Relaxed structures: C6H12N4O8Si

In C6H12N4O8Si, every Si atom was replaced by Ge, Sn or Pb. Each began in the structure of C6H12N4O8Si, and the atoms and the lattice relaxed within its symmetry.

C6H12N4O8Si (P-1), relaxed in rVV10:
{"group": "P-1", "cell": {"a": 6.991, "b": 7.309, "c": 12.353, "alpha": 86.2, "beta": 87.27, "gamma": 75.51}, "sites": [["C", "2i", 0.0433, 0.1916, 0.1044], ["C", "2i", 0.2, 0.9493, 0.2347], ["C", "2i", 0.2291, 0.7169, 0.6951], ["C", "2i", 0.3269, 0.4686, 0.9065], ["C", "2i", 0.3698, 0.8872, 0.8898], ["C", "2i", 0.4605, 0.731, 0.5481], ["H", "2i", 0.0592, 0.1928, 0.0157], ["H", "2i", 0.1194, 0.8345, 0.6567], ["H", "2i", 0.1403, 0.2708, 0.136], ["H", "2i", 0.2059, 0.5846, 0.6679], ["H", "2i", 0.2513, 0.3725, 0.8718], ["H", "2i", 0.2921, 0.7291, 0.3498], ["H", "2i", 0.2953, 0.1655, 0.4128], ["H", "2i", 0.3069, 0.4585, 0.9952], ["H", "2i", 0.3088, 0.0301, 0.8533], ["H", "2i", 0.3671, 0.8945, 0.9784], ["H", "2i", 0.4757, 0.1586, 0.1393], ["H", "2i", 0.4858, 0.4196, 0.8867], ["N", "2i", 0.1523, 0.6213, 0.238], ["N", "2i", 0.2456, 0.7572, 0.2703], ["N", "2i", 0.2688, 0.2065, 0.5756], ["N", "2i", 0.3634, 0.2127, 0.4742], ["O", "2i", 0.0986, 0.6306, 0.1432], ["O", "2i", 0.1132, 0.9879, 0.1396], ["O", "2i", 0.1192, 0.1435, 0.5762], ["O", "2i", 0.1388, 0.4966, 0.3087], ["O", "2i", 0.2446, 0.0637, 0.2909], ["O", "2i", 0.3372, 0.2608, 0.6544], ["O", "2i", 0.3538, 0.6895, 0.4835], ["O", "2i", 0.427, 0.7361, 0.6558], ["Si", "2i", 0.2274, 0.7173, 0.8498]]}

C6H12N4O8Ge (P-1), relaxed in r2SCAN+D3(BJ):
{"group": "P-1", "cell": {"a": 6.997, "b": 7.357, "c": 12.367, "alpha": 85.99, "beta": 88.23, "gamma": 76.56}, "sites": [["C", "2i", 0.0531, 0.1878, 0.1069], ["C", "2i", 0.1983, 0.9482, 0.2365], ["C", "2i", 0.2242, 0.7204, 0.6886], ["C", "2i", 0.327, 0.4628, 0.9057], ["C", "2i", 0.3726, 0.8932, 0.8896], ["C", "2i", 0.4541, 0.7324, 0.5468], ["Ge", "2i", 0.2234, 0.7179, 0.8481], ["H", "2i", 0.0674, 0.1916, 0.0191], ["H", "2i", 0.1132, 0.8338, 0.6509], ["H", "2i", 0.1499, 0.2643, 0.1408], ["H", "2i", 0.204, 0.5884, 0.6621], ["H", "2i", 0.2524, 0.3692, 0.8688], ["H", "2i", 0.286, 0.7282, 0.3498], ["H", "2i", 0.3017, 0.1662, 0.4136], ["H", "2i", 0.3057, 0.4514, 0.9932], ["H", "2i", 0.3121, 0.0324, 0.852], ["H", "2i", 0.3693, 0.8996, 0.9774], ["H", "2i", 0.4758, 0.1524, 0.1382], ["H", "2i", 0.4837, 0.4206, 0.8872], ["N", "2i", 0.1567, 0.6232, 0.2333], ["N", "2i", 0.2391, 0.7595, 0.271], ["N", "2i", 0.2762, 0.2111, 0.5735], ["N", "2i", 0.3702, 0.2131, 0.4744], ["O", "2i", 0.1041, 0.6373, 0.1394], ["O", "2i", 0.1146, 0.9891, 0.1415], ["O", "2i", 0.1266, 0.1517, 0.5737], ["O", "2i", 0.1503, 0.493, 0.2991], ["O", "2i", 0.2439, 0.0577, 0.2943], ["O", "2i", 0.3451, 0.2651, 0.651], ["O", "2i", 0.3513, 0.6847, 0.4828], ["O", "2i", 0.4168, 0.7465, 0.6519]]}

C6H12N4O8Sn (P-1), relaxed in r2SCAN+D3(BJ):
{"group": "P-1", "cell": {"a": 7.003, "b": 7.401, "c": 12.588, "alpha": 96.19, "beta": 91.45, "gamma": 96.59}, "sites": [["C", "2i", 0.0716, 0.8207, 0.1077], ["C", "2i", 0.1958, 0.0612, 0.2373], ["C", "2i", 0.1993, 0.2622, 0.6672], ["C", "2i", 0.3254, 0.5453, 0.9031], ["C", "2i", 0.3884, 0.0659, 0.8795], ["C", "2i", 0.4397, 0.2637, 0.5383], ["H", "2i", 0.0722, 0.8089, 0.0211], ["H", "2i", 0.0924, 0.1557, 0.6284], ["H", "2i", 0.1735, 0.3932, 0.6416], ["H", "2i", 0.1796, 0.7463, 0.1407], ["H", "2i", 0.2597, 0.6417, 0.8587], ["H", "2i", 0.2879, 0.2871, 0.3457], ["H", "2i", 0.2935, 0.5697, 0.9871], ["H", "2i", 0.3084, 0.8441, 0.4188], ["H", "2i", 0.3338, 0.0064, 0.9496], ["H", "2i", 0.3849, 0.9592, 0.8125], ["H", "2i", 0.4641, 0.8731, 0.1028], ["H", "2i", 0.4808, 0.5648, 0.8952], ["N", "2i", 0.1847, 0.3916, 0.2184], ["N", "2i", 0.2375, 0.248, 0.2679], ["N", "2i", 0.2753, 0.7725, 0.5686], ["N", "2i", 0.38, 0.7937, 0.4788], ["O", "2i", 0.114, 0.8198, 0.5634], ["O", "2i", 0.1192, 0.0165, 0.1405], ["O", "2i", 0.1249, 0.3676, 0.1255], ["O", "2i", 0.2075, 0.539, 0.2745], ["O", "2i", 0.2333, 0.9567, 0.3008], ["O", "2i", 0.3453, 0.3382, 0.4783], ["O", "2i", 0.3484, 0.7134, 0.6444], ["O", "2i", 0.3892, 0.2197, 0.6336], ["Sn", "2i", 0.2146, 0.2714, 0.8404]]}
